Relaxed structures: AgTeF6

Films of AgTeF6 were cut with (001) or (110) faces. Each has the bulk's composition, and bare surfaces. Indices refer to the conventional cell of the ordered crystal (Fm-3m). The in-plane lattice was held at the bulk's, and all atoms relaxed.

The (001) surface of AgTeF6 (Fm-3m), 8.6 Å film, relaxed in r2SCAN:
16
Lattice="6.082 0 0 0 6.082 0 0 0 21.2873" pbc="T T F"
F 0 0 6.528
Te 0 0 8.43
F 1.407 1.407 8.412
F 4.675 1.407 8.412
F 1.407 4.675 8.412
F 4.675 4.675 8.412
Ag 3.041 3.041 8.521
F 0 0 10.46
F 3.041 3.041 10.827
Ag 0 0 12.766
F 1.634 1.634 12.875
F 4.448 1.634 12.875
Te 3.041 3.041 12.858
F 1.634 4.448 12.875
F 4.448 4.448 12.875
F 3.041 3.041 14.759

The (001) surface of AgTeF6 (Fm-3m), 8.6 Å film, relaxed in PBEsol:
16
Lattice="6.0596 0 0 0 6.0596 0 0 0 21.2873" pbc="T T F"
F 0 0 6.504
Te 0 0 8.417
F 1.42 1.42 8.415
F 4.64 1.42 8.415
F 1.42 4.64 8.415
F 4.64 4.64 8.415
Ag 3.03 3.03 8.551
F 0 0 10.456
F 3.03 3.03 10.831
Ag 0 0 12.736
F 1.61 1.61 12.873
F 4.45 1.61 12.873
Te 3.03 3.03 12.87
F 1.61 4.45 12.873
F 4.45 4.45 12.873
F 3.03 3.03 14.783

The (110) surface of AgTeF6 (Fm-3m), 9.1 Å film, relaxed in r2SCAN:
24
Lattice="8.6013 0 0 0 6.082 0 0 0 21.8895" pbc="T T F"
F 0 1.713 6.602
F 0 4.369 6.602
Te 0 3.041 7.946
F 1.999 3.041 7.866
Ag 4.301 3.041 7.905
F 6.602 3.041 7.866
F 0 1.57 9.378
F 0 4.512 9.378
F 4.301 1.393 9.521
F 4.301 4.689 9.521
Ag 0 0 10.945
F 2.311 0 10.945
Te 4.301 0 10.945
F 6.29 0 10.945
F 4.301 1.393 12.368
F 4.301 4.689 12.368
F 0 1.57 12.512
F 0 4.512 12.512
Te 0 3.041 13.943
F 1.999 3.041 14.024
Ag 4.301 3.041 13.985
F 6.602 3.041 14.024
F 0 1.713 15.288
F 0 4.369 15.288

The (110) surface of AgTeF6 (Fm-3m), 9.1 Å film, relaxed in PBEsol:
24
Lattice="8.5696 0 0 0 6.0596 0 0 0 21.8895" pbc="T T F"
F 0 1.694 6.607
F 0 4.366 6.607
F 2.029 3.03 7.873
Ag 4.285 3.03 7.92
F 6.54 3.03 7.873
Te 0 3.03 7.957
F 0 1.538 9.42
F 0 4.522 9.42
F 4.285 1.393 9.523
F 4.285 4.666 9.523
Ag 0 0 10.945
F 2.298 0 10.945
Te 4.285 0 10.945
F 6.272 0 10.945
F 4.285 1.393 12.367
F 4.285 4.666 12.367
F 0 1.538 12.469
F 0 4.522 12.469
Te 0 3.03 13.933
F 2.029 3.03 14.016
Ag 4.285 3.03 13.97
F 6.54 3.03 14.016
F 0 1.694 15.283
F 0 4.366 15.283
